Relaxed structures: SrTiO3

One point defect at a time was put into SrTiO3: O vacancy (4-fold site); Sr vacancy. The perfect cell has 40 atoms. Its lattice was held, and the atoms relaxed.

A neutral O vacancy (4-fold site) in SrTiO3 (I4/mcm), 40-atom cell, spin-polarized, relaxed in PBE:
{"group": "Imm2", "cell": {"a": 7.856, "b": 15.785, "c": 7.856}, "sites": [["O", "2a", 0, 0, 0.474], ["O", "2b", 0, 0.5, 0.016], ["O", "2b", 0, 0.5, 0.4662], ["O", "4c", 0.2203, 0, 0.7496], ["O", "4c", 0.2377, 0.5, 0.7434], ["O", "4d", 0, 0.254, 0.9881], ["O", "4d", 0, 0.2585, 0.512], ["O", "8e", 0.2301, 0.1218, 0.9999], ["O", "8e", 0.2378, 0.2502, 0.2504], ["O", "8e", 0.2452, 0.1258, 0.5], ["Sr", "4d", 0, 0.1285, 0.2581], ["Sr", "4d", 0, 0.1287, 0.7467], ["Sr", "4d", 0, 0.3718, 0.2433], ["Sr", "4d", 0, 0.3735, 0.7602], ["Ti", "4c", 0.2392, 0.5, 0.5017], ["Ti", "4c", 0.2456, 0, 0.5055], ["Ti", "8e", 0.2488, 0.2488, 0.0009]]}

A neutral Sr vacancy in SrTiO3 (I4/mcm), 40-atom cell, relaxed in PBE:
{"group": "I4/mmm", "cell": {"a": 7.856, "c": 15.785}, "sites": [["O", "8f", 0.25, 0.25, 0.25], ["O", "8h", 0.2427, 0.2427, 0], ["O", "16n", 0, 0.2486, 0.1259], ["O", "16n", 0, 0.2572, 0.372], ["Sr", "2a", 0, 0, 0], ["Sr", "4c", 0, 0.5, 0], ["Sr", "4d", 0, 0.5, 0.25], ["Sr", "4e", 0, 0, 0.2491], ["Ti", "16m", 0.2466, 0.2466, 0.3767]]}
